Relaxed structures: CaRuFeSi2

In CaRuFeSi2, one Fe atom in 5 was replaced by Co, Cu or Os. All runs used one cell of 25 atoms, in which the atoms and the lattice relaxed.

Co substituting for Fe in CaRuFeSi2 (I-4m2), 1 in 5, spin-polarized, relaxed in r2SCAN:
{"group": "I-4", "cell": {"a": 8.882, "c": 10.271}, "sites": [["Ca", "2a", 0, 0, 0], ["Ca", "8g", 0.1012, 0.2994, 0.5021], ["Co", "2d", 0, 0.5, 0.75], ["Fe", "8g", 0.1013, 0.7986, 0.2503], ["Ru", "2c", 0, 0.5, 0.25], ["Ru", "8g", 0.1013, 0.8038, 0.7512], ["Si", "4e", 0, 0, 0.3774], ["Si", "8g", 0.0967, 0.3079, 0.8705], ["Si", "8g", 0.098, 0.3014, 0.1204]]}

Co substituting for Fe in CaRuFeSi2 (I-4m2), 1 in 5, spin-polarized, relaxed in PBEsol:
{"group": "I-4", "cell": {"a": 8.973, "c": 9.787}, "sites": [["Ca", "2a", 0, 0, 0], ["Ca", "8g", 0.1001, 0.3, 0.5007], ["Co", "2d", 0, 0.5, 0.75], ["Fe", "8g", 0.0998, 0.7999, 0.2501], ["Ru", "2c", 0, 0.5, 0.25], ["Ru", "8g", 0.1001, 0.8004, 0.7504], ["Si", "4e", 0, 0, 0.3688], ["Si", "8g", 0.1001, 0.3004, 0.8676], ["Si", "8g", 0.1002, 0.3004, 0.1306]]}

Cu substituting for Fe in CaRuFeSi2 (I-4m2), 1 in 5, relaxed in r2SCAN:
{"group": "I-4", "cell": {"a": 9.052, "c": 9.828}, "sites": [["Ca", "2a", 0, 0, 0], ["Ca", "8g", 0.0986, 0.2999, 0.4995], ["Cu", "2d", 0, 0.5, 0.75], ["Fe", "8g", 0.0966, 0.8008, 0.2499], ["Ru", "2c", 0, 0.5, 0.25], ["Ru", "8g", 0.0988, 0.7955, 0.7501], ["Si", "4e", 0, 0, 0.3635], ["Si", "8g", 0.1024, 0.3, 0.1364], ["Si", "8g", 0.1057, 0.2883, 0.8712]]}

Cu substituting for Fe in CaRuFeSi2 (I-4m2), 1 in 5, relaxed in PBEsol:
{"group": "I-4", "cell": {"a": 8.993, "c": 9.782}, "sites": [["Ca", "2a", 0, 0, 0], ["Ca", "8g", 0.0986, 0.2999, 0.4994], ["Cu", "2d", 0, 0.5, 0.75], ["Fe", "8g", 0.097, 0.8009, 0.2499], ["Ru", "2c", 0, 0.5, 0.25], ["Ru", "8g", 0.0987, 0.7955, 0.7499], ["Si", "4e", 0, 0, 0.366], ["Si", "8g", 0.1022, 0.2997, 0.1347], ["Si", "8g", 0.1053, 0.289, 0.8732]]}

Os substituting for Fe in CaRuFeSi2 (I-4m2), 1 in 5, relaxed in r2SCAN:
{"group": "I-4", "cell": {"a": 9.159, "c": 9.683}, "sites": [["Ca", "2a", 0, 0, 0], ["Ca", "8g", 0.0999, 0.2996, 0.4993], ["Fe", "8g", 0.0988, 0.7992, 0.2505], ["Os", "2d", 0, 0.5, 0.75], ["Ru", "2c", 0, 0.5, 0.25], ["Ru", "8g", 0.1006, 0.802, 0.7497], ["Si", "4e", 0, 0, 0.3636], ["Si", "8g", 0.1, 0.3001, 0.1369], ["Si", "8g", 0.1025, 0.2946, 0.865]]}

Os substituting for Fe in CaRuFeSi2 (I-4m2), 1 in 5, relaxed in PBEsol:
{"group": "I-4", "cell": {"a": 9.093, "c": 9.647}, "sites": [["Ca", "2a", 0, 0, 0], ["Ca", "8g", 0.0999, 0.2997, 0.4993], ["Fe", "8g", 0.0987, 0.7992, 0.2507], ["Os", "2d", 0, 0.5, 0.75], ["Ru", "2c", 0, 0.5, 0.25], ["Ru", "8g", 0.1005, 0.8019, 0.7497], ["Si", "4e", 0, 0, 0.3661], ["Si", "8g", 0.1001, 0.3001, 0.1345], ["Si", "8g", 0.1027, 0.2942, 0.8674]]}
